Relaxed structures: Mn2Fe3Ni5

Biaxial strain was applied to Mn2Fe3Ni5 in the (001) plane. Positive strain is tensile. Indices refer to the conventional cell of the ordered crystal (P2/m). On the tetragonal axes of the simpler crystal in which Mn and Fe aren't told apart, (001) is of the type {102}. The atoms and the rest of the lattice relaxed, so that the only stress is the imposed one.

Mn2Fe3Ni5 (P2/m), -3% biaxial strain in the (001) plane, spin-polarized, relaxed in PBE (VASP):
{"group": "P2/m", "cell": {"a": 6.055, "b": 2.52, "c": 7.638, "beta": 105.81}, "sites": [["Fe", "1g", 0.5, 0, 0.5], ["Fe", "2m", 0.1, 0, 0.3], ["Mn", "2m", 0.2998, 0, 0.9003], ["Ni", "1b", 0, 0.5, 0], ["Ni", "2n", 0.1993, 0.5, 0.5993], ["Ni", "2n", 0.4, 0.5, 0.201]]}

Mn2Fe3Ni5 (P2/m), -1.5% biaxial strain in the (001) plane, spin-polarized, relaxed in PBE (VASP):
{"group": "P2/m", "cell": {"a": 6.146, "b": 2.559, "c": 7.541, "beta": 104.12}, "sites": [["Fe", "1g", 0.5, 0, 0.5], ["Fe", "2m", 0.1091, 0, 0.3031], ["Mn", "2m", 0.2947, 0, 0.8974], ["Ni", "1b", 0, 0.5, 0], ["Ni", "2n", 0.1968, 0.5, 0.5987], ["Ni", "2n", 0.4024, 0.5, 0.2004]]}

Mn2Fe3Ni5 (P2/m), +1.5% biaxial strain in the (001) plane, spin-polarized, relaxed in PBE (VASP):
{"group": "P2/m", "cell": {"a": 6.334, "b": 2.637, "c": 7.327, "beta": 103.17}, "sites": [["Fe", "1g", 0.5, 0, 0.5], ["Fe", "2m", 0.1133, 0, 0.3026], ["Mn", "2m", 0.2927, 0, 0.8967], ["Ni", "1b", 0, 0.5, 0], ["Ni", "2n", 0.1945, 0.5, 0.5985], ["Ni", "2n", 0.4047, 0.5, 0.1988]]}

Mn2Fe3Ni5 (P2/m), +3% biaxial strain in the (001) plane, spin-polarized, relaxed in PBE (VASP):
{"group": "P2/m", "cell": {"a": 6.428, "b": 2.676, "c": 7.202, "beta": 102.35}, "sites": [["Fe", "1g", 0.5, 0, 0.5], ["Fe", "2m", 0.1169, 0, 0.302], ["Mn", "2m", 0.2906, 0, 0.8963], ["Ni", "1b", 0, 0.5, 0], ["Ni", "2n", 0.1922, 0.5, 0.5983], ["Ni", "2n", 0.408, 0.5, 0.1967]]}

Mn2Fe3Ni5 (P2/m), +3% biaxial strain in the (001) plane, other dimensions held, spin-polarized, relaxed in PBE (VASP):
{"group": "P2/m", "cell": {"a": 6.427, "b": 2.676, "c": 7.448, "beta": 104.07}, "sites": [["Fe", "1g", 0.5, 0, 0.5], ["Fe", "2m", 0.1145, 0, 0.3028], ["Mn", "2m", 0.2921, 0, 0.8967], ["Ni", "1b", 0, 0.5, 0], ["Ni", "2n", 0.1944, 0.5, 0.598], ["Ni", "2n", 0.405, 0.5, 0.1993]]}
